Relaxed structures: GaSe

In GaSe, one Ga atom in 24 (site 2 of 4) was replaced by Al, Si or Pb. All runs used one cell of 48 atoms, in which the atoms and the lattice relaxed.

GaSe (P63mc), relaxed in r2SCAN+rVV10:
{"group": "P6_3mc", "cell": {"a": 3.755, "c": 32.181}, "sites": [["Ga", "2a", 0, 0, 0.0013], ["Ga", "2a", 0, 0, 0.0769], ["Ga", "2b", "1/3", "2/3", 0.751], ["Ga", "2b", "1/3", "2/3", 0.8265], ["Se", "2a", 0, 0, 0.215], ["Se", "2a", 0, 0, 0.3625], ["Se", "2b", "1/3", "2/3", 0.1129], ["Se", "2b", "1/3", "2/3", 0.9654]]}

Al substituting for Ga (site 2 of 4) in GaSe (P63mc), 1 in 24, relaxed in r2SCAN+D3(BJ):
{"group": "P31m", "cell": {"a": 6.502, "c": 32.216}, "sites": [["Al", "1a", 0, 0, 0.9198], ["Ga", "1a", 0, 0, 0.4232], ["Ga", "1a", 0, 0, 0.4986], ["Ga", "1a", 0, 0, 0.9968], ["Ga", "2b", "1/3", "2/3", 0.4232], ["Ga", "2b", "1/3", "2/3", 0.4986], ["Ga", "2b", "1/3", "2/3", 0.9244], ["Ga", "2b", "1/3", "2/3", 0.9999], ["Ga", "3c", 0, 0.3333, 0.1737], ["Ga", "3c", 0, 0.3334, 0.2491], ["Ga", "3c", 0, 0.6665, 0.7487], ["Ga", "3c", 0, 0.6667, 0.6733], ["Se", "1a", 0, 0, 0.1379], ["Se", "1a", 0, 0, 0.2849], ["Se", "1a", 0, 0, 0.6375], ["Se", "1a", 0, 0, 0.7846], ["Se", "2b", "1/3", "2/3", 0.1378], ["Se", "2b", "1/3", "2/3", 0.2849], ["Se", "2b", "1/3", "2/3", 0.6375], ["Se", "2b", "1/3", "2/3", 0.7846], ["Se", "3c", 0, 0.3311, 0.0348], ["Se", "3c", 0, 0.336, 0.8873], ["Se", "3c", 0, 0.6667, 0.5344], ["Se", "3c", 0, 0.6667, 0.3873]]}

Al substituting for Ga (site 2 of 4) in GaSe (P63mc), 1 in 24, relaxed in rVV10:
{"group": "P31m", "cell": {"a": 6.657, "c": 32.128}, "sites": [["Al", "1a", 0, 0, 0.9184], ["Ga", "1a", 0, 0, 0.4221], ["Ga", "1a", 0, 0, 0.4992], ["Ga", "1a", 0, 0, 0.9967], ["Ga", "2b", "1/3", "2/3", 0.0009], ["Ga", "2b", "1/3", "2/3", 0.4221], ["Ga", "2b", "1/3", "2/3", 0.4992], ["Ga", "2b", "1/3", "2/3", 0.9236], ["Ga", "3c", 0, 0.3333, 0.173], ["Ga", "3c", 0, 0.3333, 0.2501], ["Ga", "3c", 0, 0.6664, 0.7498], ["Ga", "3c", 0, 0.6666, 0.6727], ["Se", "1a", 0, 0, 0.1363], ["Se", "1a", 0, 0, 0.2868], ["Se", "1a", 0, 0, 0.636], ["Se", "1a", 0, 0, 0.7864], ["Se", "2b", "1/3", "2/3", 0.1362], ["Se", "2b", "1/3", "2/3", 0.2868], ["Se", "2b", "1/3", "2/3", 0.6359], ["Se", "2b", "1/3", "2/3", 0.7865], ["Se", "3c", 0, 0.3302, 0.0363], ["Se", "3c", 0, 0.3344, 0.8856], ["Se", "3c", 0, 0.6667, 0.3854], ["Se", "3c", 0, 0.6667, 0.536]]}

Al substituting for Ga (site 2 of 4) in GaSe (P63mc), 1 in 24, relaxed in r2SCAN+rVV10:
{"group": "P31m", "cell": {"a": 6.503, "c": 32.208}, "sites": [["Al", "1a", 0, 0, 0.9198], ["Ga", "1a", 0, 0, 0.4231], ["Ga", "1a", 0, 0, 0.4986], ["Ga", "1a", 0, 0, 0.9969], ["Ga", "2b", "1/3", "2/3", 0.4231], ["Ga", "2b", "1/3", "2/3", 0.4986], ["Ga", "2b", "1/3", "2/3", 0.9243], ["Ga", "2b", "1/3", "2/3", 0.9999], ["Ga", "3c", 0, 0.3334, 0.1737], ["Ga", "3c", 0, 0.3334, 0.2492], ["Ga", "3c", 0, 0.6665, 0.7488], ["Ga", "3c", 0, 0.6667, 0.6733], ["Se", "1a", 0, 0, 0.1377], ["Se", "1a", 0, 0, 0.2851], ["Se", "1a", 0, 0, 0.6373], ["Se", "1a", 0, 0, 0.7847], ["Se", "2b", "1/3", "2/3", 0.1377], ["Se", "2b", "1/3", "2/3", 0.2851], ["Se", "2b", "1/3", "2/3", 0.6373], ["Se", "2b", "1/3", "2/3", 0.7847], ["Se", "3c", 0, 0.3311, 0.035], ["Se", "3c", 0, 0.3362, 0.8872], ["Se", "3c", 0, 0.6667, 0.5346], ["Se", "3c", 0, 0.6667, 0.3872]]}

Si substituting for Ga (site 2 of 4) in GaSe (P63mc), 1 in 24, relaxed in r2SCAN+D3(BJ):
{"group": "P31m", "cell": {"a": 6.504, "c": 32.035}, "sites": [["Ga", "1a", 0, 0, 0.4229], ["Ga", "1a", 0, 0, 0.4988], ["Ga", "1a", 0, 0, 0.9976], ["Ga", "2b", "1/3", "2/3", 0.4229], ["Ga", "2b", "1/3", "2/3", 0.4988], ["Ga", "2b", "1/3", "2/3", 0.9241], ["Ga", "2b", "1/3", "2/3", 0.9997], ["Ga", "3c", 0, 0.3335, 0.1725], ["Ga", "3c", 0, 0.3336, 0.2484], ["Ga", "3c", 0, 0.6659, 0.7499], ["Ga", "3c", 0, 0.6659, 0.674], ["Se", "1a", 0, 0, 0.1365], ["Se", "1a", 0, 0, 0.2843], ["Se", "1a", 0, 0, 0.6383], ["Se", "1a", 0, 0, 0.7857], ["Se", "2b", "1/3", "2/3", 0.1363], ["Se", "2b", "1/3", "2/3", 0.2844], ["Se", "2b", "1/3", "2/3", 0.638], ["Se", "2b", "1/3", "2/3", 0.7864], ["Se", "3c", 0, 0.3195, 0.8871], ["Se", "3c", 0, 0.3295, 0.0344], ["Se", "3c", 0, 0.6667, 0.3869], ["Se", "3c", 0, 0.6667, 0.5348], ["Si", "1a", 0, 0, 0.9215]]}

Si substituting for Ga (site 2 of 4) in GaSe (P63mc), 1 in 24, relaxed in rVV10:
{"group": "P31m", "cell": {"a": 6.668, "c": 31.953}, "sites": [["Ga", "1a", 0, 0, 0.4219], ["Ga", "1a", 0, 0, 0.4995], ["Ga", "1a", 0, 0, 0.9983], ["Ga", "2b", "1/3", "2/3", 0.0007], ["Ga", "2b", "1/3", "2/3", 0.4219], ["Ga", "2b", "1/3", "2/3", 0.4995], ["Ga", "2b", "1/3", "2/3", 0.923], ["Ga", "3c", 0, 0.3335, 0.1719], ["Ga", "3c", 0, 0.3336, 0.2496], ["Ga", "3c", 0, 0.6656, 0.6731], ["Ga", "3c", 0, 0.6656, 0.7508], ["Se", "1a", 0, 0, 0.135], ["Se", "1a", 0, 0, 0.2862], ["Se", "1a", 0, 0, 0.6367], ["Se", "1a", 0, 0, 0.7873], ["Se", "2b", "1/3", "2/3", 0.1348], ["Se", "2b", "1/3", "2/3", 0.2863], ["Se", "2b", "1/3", "2/3", 0.6362], ["Se", "2b", "1/3", "2/3", 0.7882], ["Se", "3c", 0, 0.3159, 0.8853], ["Se", "3c", 0, 0.3285, 0.036], ["Se", "3c", 0, "2/3", 0.385], ["Se", "3c", 0, 0.6667, 0.5363], ["Si", "1a", 0, 0, 0.9204]]}

Si substituting for Ga (site 2 of 4) in GaSe (P63mc), 1 in 24, relaxed in r2SCAN+rVV10:
{"group": "P31m", "cell": {"a": 6.504, "c": 32.029}, "sites": [["Ga", "1a", 0, 0, 0.4229], ["Ga", "1a", 0, 0, 0.4988], ["Ga", "1a", 0, 0, 0.9977], ["Ga", "2b", "1/3", "2/3", 0.4229], ["Ga", "2b", "1/3", "2/3", 0.4988], ["Ga", "2b", "1/3", "2/3", 0.9241], ["Ga", "2b", "1/3", "2/3", 0.9997], ["Ga", "3c", 0, 0.3335, 0.1724], ["Ga", "3c", 0, 0.3336, 0.2484], ["Ga", "3c", 0, 0.6659, 0.7501], ["Ga", "3c", 0, 0.6659, 0.6741], ["Se", "1a", 0, 0, 0.1362], ["Se", "1a", 0, 0, 0.2844], ["Se", "1a", 0, 0, 0.6383], ["Se", "1a", 0, 0, 0.786], ["Se", "2b", "1/3", "2/3", 0.136], ["Se", "2b", "1/3", "2/3", 0.2845], ["Se", "2b", "1/3", "2/3", 0.6379], ["Se", "2b", "1/3", "2/3", 0.7866], ["Se", "3c", 0, 0.3199, 0.8869], ["Se", "3c", 0, 0.3295, 0.0345], ["Se", "3c", 0, 0.6667, 0.3868], ["Se", "3c", 0, 0.6667, 0.535], ["Si", "1a", 0, 0, 0.9214]]}

Pb substituting for Ga (site 2 of 4) in GaSe (P63mc), 1 in 24, spin-polarized, relaxed in r2SCAN+D3(BJ):
{"group": "P31m", "cell": {"a": 6.55, "c": 32.223}, "sites": [["Ga", "1a", 0, 0, 0.0064], ["Ga", "1a", 0, 0, 0.423], ["Ga", "1a", 0, 0, 0.4984], ["Ga", "2b", "1/3", "2/3", 0.423], ["Ga", "2b", "1/3", "2/3", 0.4984], ["Ga", "2b", "1/3", "2/3", 0.924], ["Ga", "2b", "1/3", "2/3", 0.9999], ["Ga", "3c", 0, 0.3332, 0.2502], ["Ga", "3c", 0, 0.3334, 0.1747], ["Ga", "3c", 0, 0.6679, 0.7475], ["Ga", "3c", 0, 0.6679, 0.6721], ["Pb", "1a", 0, 0, 0.9189], ["Se", "1a", 0, 0, 0.1392], ["Se", "1a", 0, 0, 0.2856], ["Se", "1a", 0, 0, 0.6362], ["Se", "1a", 0, 0, 0.7836], ["Se", "2b", "1/3", "2/3", 0.1393], ["Se", "2b", "1/3", "2/3", 0.2856], ["Se", "2b", "1/3", "2/3", 0.6368], ["Se", "2b", "1/3", "2/3", 0.7826], ["Se", "3c", 0, 0.3447, 0.0375], ["Se", "3c", 0, 0.3844, 0.8836], ["Se", "3c", 0, 0.6666, 0.5338], ["Se", "3c", 0, 0.6667, 0.3875]]}

Pb substituting for Ga (site 2 of 4) in GaSe (P63mc), 1 in 24, spin-polarized, relaxed in rVV10:
{"group": "P31m", "cell": {"a": 6.71, "c": 32.127}, "sites": [["Ga", "1a", 0, 0, 0.0094], ["Ga", "1a", 0, 0, 0.4218], ["Ga", "1a", 0, 0, 0.499], ["Ga", "2b", "1/3", "2/3", 0.0003], ["Ga", "2b", "1/3", "2/3", 0.4218], ["Ga", "2b", "1/3", "2/3", 0.499], ["Ga", "2b", "1/3", "2/3", 0.9225], ["Ga", "3c", 0, 0.3333, 0.2514], ["Ga", "3c", 0, 0.3336, 0.1741], ["Ga", "3c", 0, 0.6679, 0.6711], ["Ga", "3c", 0, 0.668, 0.7483], ["Pb", "1a", 0, 0, 0.9197], ["Se", "1a", 0, 0, 0.1378], ["Se", "1a", 0, 0, 0.2876], ["Se", "1a", 0, 0, 0.6344], ["Se", "1a", 0, 0, 0.7853], ["Se", "2b", "1/3", "2/3", 0.1377], ["Se", "2b", "1/3", "2/3", 0.2876], ["Se", "2b", "1/3", "2/3", 0.635], ["Se", "2b", "1/3", "2/3", 0.7843], ["Se", "3c", 0, 0.3491, 0.0394], ["Se", "3c", 0, 0.3778, 0.8814], ["Se", "3c", 0, 0.6666, 0.5353], ["Se", "3c", 0, 0.6667, 0.3855]]}

Pb substituting for Ga (site 2 of 4) in GaSe (P63mc), 1 in 24, spin-polarized, relaxed in r2SCAN+rVV10:
{"group": "P31m", "cell": {"a": 6.55, "c": 32.204}, "sites": [["Ga", "1a", 0, 0, 0.0064], ["Ga", "1a", 0, 0, 0.4229], ["Ga", "1a", 0, 0, 0.4985], ["Ga", "2b", "1/3", "2/3", 0.4229], ["Ga", "2b", "1/3", "2/3", 0.4984], ["Ga", "2b", "1/3", "2/3", 0.9239], ["Ga", "2b", "1/3", "2/3", 0.9999], ["Ga", "3c", 0, 0.3332, 0.2502], ["Ga", "3c", 0, 0.3334, 0.1747], ["Ga", "3c", 0, 0.668, 0.7476], ["Ga", "3c", 0, 0.668, 0.6721], ["Pb", "1a", 0, 0, 0.9189], ["Se", "1a", 0, 0, 0.1391], ["Se", "1a", 0, 0, 0.2858], ["Se", "1a", 0, 0, 0.636], ["Se", "1a", 0, 0, 0.7839], ["Se", "2b", "1/3", "2/3", 0.1391], ["Se", "2b", "1/3", "2/3", 0.2857], ["Se", "2b", "1/3", "2/3", 0.6367], ["Se", "2b", "1/3", "2/3", 0.7828], ["Se", "3c", 0, 0.3448, 0.0377], ["Se", "3c", 0, 0.3842, 0.8833], ["Se", "3c", 0, 0.6666, 0.534], ["Se", "3c", 0, 0.6667, 0.3873]]}
